Ag4Al3GaSe4Te4 (C2)

This crystal was derived from AgAlSeTe (I212121; itself made from AgAlSe2 by substitution) by replacing 25% of the Al by Ga in an ordered pattern.

Method
The geometry is from PBEsol (VASP, 450 eV cutoff) under symmetry constraints. Single-point runs followed with r2SCAN (VASP). Values from the machine-learned potential PET-OMat-S+D3(BJ) follow a separate relaxation.

Computing times, on virtual CPUs of a shared server
Method | k-points | One run
PBEsol (VASP) | 4×4×3 | 3.7 min on 2 CPUs
r2SCAN (VASP) | 4×4×3 | 3.8 min on 6 CPUs
PET-OMat-S+D3(BJ) | n/a | under 1 s on 1 CPU
One run is the wall time to compute the 16-atom cell from scratch, at fixed geometry with those k-points, plus any analysis of its bands, orbitals and charges, which differs between methods.

Spin-orbit coupling is left out of the properties listed below, though the crystal holds Te.

Structure
The crystal is monoclinic (C2). Its primitive cell in fractional coordinates:
a, b, c = 7.205, 7.205, 8.649 Å; α, β, γ = 90.82°, 90.82°, 106.3°
Ga 0.4943 0.2557 0.125
Al 0.9913 0.7587 0.625
Al 0.0101 0.2413 0.8753
Al 0.5087 0.7399 0.3747
Se 0.3591 0.3613 0.8912
Se 0.8582 0.8577 0.3915
Se 0.3887 0.3909 0.3588
Se 0.8923 0.8918 0.8585
Ag 0.5132 0.7392 0.873
Ag 0.0108 0.2368 0.377
Ag 0.9876 0.7624 0.125
Ag 0.485 0.265 0.625
Te 0.871 0.369 0.1198
Te 0.3686 0.8699 0.6171
Te 0.8801 0.3814 0.6329
Te 0.381 0.879 0.1302

Stability
At 0 K, PET-OMat-S+D3(BJ) finds no imaginary vibration at the zone centre.

Properties
Property | PBEsol | PET-OMat-S+D3(BJ) | r2SCAN
Band gap (eV) | 0.73 | n/a | 1.26
Formation energy (eV/atom) | −0.390 | −0.374 | n/a
Volume per atom (Å³) | 26.92 | 27.14 | n/a
Bulk modulus (GPa) | n/a | 50 | n/a

In PBEsol the gap is direct in this ordered cell; the valence edge is mainly Se p, Ag d and Te p.